Relaxed structures: Ir3Co4

In Ir3Co4, every Co atom was replaced by Ni, Ru or Pt. Each began in the structure of Ir3Co4, and the atoms and the lattice relaxed within its symmetry.

Ir3Ni4 (Imm2), spin-polarized, relaxed in PBEsol:
{"group": "Imm2", "cell": {"a": 2.634, "b": 3.596, "c": 17.879}, "sites": [["Ir", "2a", 0, 0, 0.4332], ["Ir", "2a", 0, 0, 0.7102], ["Ir", "2a", 0, 0, 0.8571], ["Ni", "2a", 0, 0, 0.0048], ["Ni", "2a", 0, 0, 0.1407], ["Ni", "2a", 0, 0, 0.282], ["Ni", "2a", 0, 0, 0.572]]}

Ir3Ru4 (Imm2), relaxed in PBEsol:
{"group": "Imm2", "cell": {"a": 2.68, "b": 3.793, "c": 18.789}, "sites": [["Ir", "2a", 0, 0, 0.4304], ["Ir", "2a", 0, 0, 0.7133], ["Ir", "2a", 0, 0, 0.8563], ["Ru", "2a", 0, 0, 0.0011], ["Ru", "2a", 0, 0, 0.1415], ["Ru", "2a", 0, 0, 0.2853], ["Ru", "2a", 0, 0, 0.5721]]}

Ir3Pt4 (Imm2), relaxed in PBEsol:
{"group": "Imm2", "cell": {"a": 2.75, "b": 3.863, "c": 19.245}, "sites": [["Ir", "2a", 0, 0, 0.4261], ["Ir", "2a", 0, 0, 0.7158], ["Ir", "2a", 0, 0, 0.858], ["Pt", "2a", 0, 0, 0.1449], ["Pt", "2a", 0, 0, 0.2865], ["Pt", "2a", 0, 0, 0.5714], ["Pt", "2a", 0, 0, 0.9974]]}

Ir3Pt4 (Imm2), held on the lattice of Ir3Co4, relaxed in r2SCAN:
{"group": "Imm2", "cell": {"a": 2.646, "b": 3.627, "c": 18.213}, "sites": [["Ir", "2a", 0, 0, 0.4271], ["Ir", "2a", 0, 0, 0.7151], ["Ir", "2a", 0, 0, 0.8577], ["Pt", "2a", 0, 0, 0.144], ["Pt", "2a", 0, 0, 0.2862], ["Pt", "2a", 0, 0, 0.5714], ["Pt", "2a", 0, 0, 0.9984]]}

Ir3Pt4 (Imm2), held on the lattice of Ir3Co4, relaxed in PBEsol:
{"group": "Imm2", "cell": {"a": 2.615, "b": 3.588, "c": 17.962}, "sites": [["Ir", "2a", 0, 0, 0.4273], ["Ir", "2a", 0, 0, 0.715], ["Ir", "2a", 0, 0, 0.8576], ["Pt", "2a", 0, 0, 0.1439], ["Pt", "2a", 0, 0, 0.2862], ["Pt", "2a", 0, 0, 0.5714], ["Pt", "2a", 0, 0, 0.9986]]}
